Relaxed structures: Co4NiSi10

In Co4NiSi10, one Co atom in 8 (site 2 of 2) was replaced by Ir or Au. All runs used one cell of 30 atoms, in which the atoms and the lattice relaxed.

Co4NiSi10 (P-1), relaxed in PBE:
{"group": "P-1", "cell": {"a": 3.793, "b": 6.568, "c": 8.499, "alpha": 97.57, "beta": 102.83, "gamma": 106.67}, "sites": [["Co", "2i", 0.1003, 0.4, 0.8006], ["Co", "2i", 0.2988, 0.1991, 0.3983], ["Ni", "1d", 0.5, 0, 0], ["Si", "2i", 0.0504, 0.9486, 0.1528], ["Si", "2i", 0.1505, 0.8497, 0.4508], ["Si", "2i", 0.2457, 0.7454, 0.7468], ["Si", "2i", 0.3489, 0.6465, 0.0509], ["Si", "2i", 0.4512, 0.5517, 0.3515]]}

Ir substituting for Co (site 2 of 2) in Co4NiSi10 (P-1), 1 in 8, relaxed in PBE:
30
Lattice="-6.3333 -1.9119 -0.0092 0.0054 7.63 -0.005 -1.7389 1.9116 -8.1781" pbc="T T T"
Si -5.768 1.823 -7.845
Si -5.766 5.808 -7.845
Si -7.597 3.819 -6.965
Si -7.48 -0.004 -6.925
Ir -5.196 3.813 -6.566
Co -5.182 7.634 -6.558
Si -2.806 3.809 -6.078
Si -2.897 7.637 -6.113
Si -4.591 1.833 -5.239
Si -4.6 5.802 -5.247
Co -2.28 1.895 -4.907
Co -2.307 5.738 -4.909
Si -6.33 -0.002 -4.489
Si -6.375 3.812 -4.404
Si -1.724 3.819 -3.693
Si -1.718 7.631 -3.691
Co -5.761 1.897 -3.232
Co -5.76 5.73 -3.242
Si -3.448 1.908 -2.881
Si -3.45 5.718 -2.889
Si -5.162 -0.003 -2.069
Si -5.152 3.816 -2.077
Co -2.884 -0.016 -1.671
Co -2.868 3.829 -1.667
Si -0.603 7.629 -1.263
Si -0.59 3.814 -1.242
Si -2.291 1.904 -0.533
Si -2.322 5.726 -0.435
Ni -0.008 1.885 -0.01
Ni -0.017 5.744 -0.014

Au substituting for Co (site 2 of 2) in Co4NiSi10 (P-1), 1 in 8, relaxed in PBE:
30
Lattice="-6.3567 -1.9096 -0.0072 -0.0091 7.6685 0.0008 -1.7456 1.9183 -8.2004" pbc="T T T"
Si -5.808 1.774 -7.906
Si -5.814 5.903 -7.896
Si -7.701 3.859 -7.001
Si -7.516 -0.002 -6.936
Au -5.23 3.838 -6.575
Co -5.219 7.677 -6.567
Si -2.761 3.818 -6.077
Si -2.915 7.684 -6.132
Si -4.596 1.786 -5.218
Si -4.612 5.899 -5.214
Co -2.301 1.906 -4.921
Co -2.327 5.76 -4.927
Si -6.377 0.003 -4.488
Si -6.453 3.845 -4.337
Si -1.744 3.828 -3.684
Si -1.748 7.675 -3.693
Co -5.785 1.918 -3.248
Co -5.791 5.763 -3.249
Si -3.468 1.922 -2.883
Si -3.466 5.752 -2.878
Si -5.186 0.004 -2.087
Si -5.173 3.843 -2.08
Co -2.891 -0.008 -1.666
Co -2.882 3.847 -1.655
Si -0.59 3.844 -1.263
Si -0.607 7.663 -1.268
Si -2.261 1.912 -0.592
Si -2.321 5.761 -0.435
Ni -0.01 1.902 -0.007
Ni -0.02 5.774 -0.012
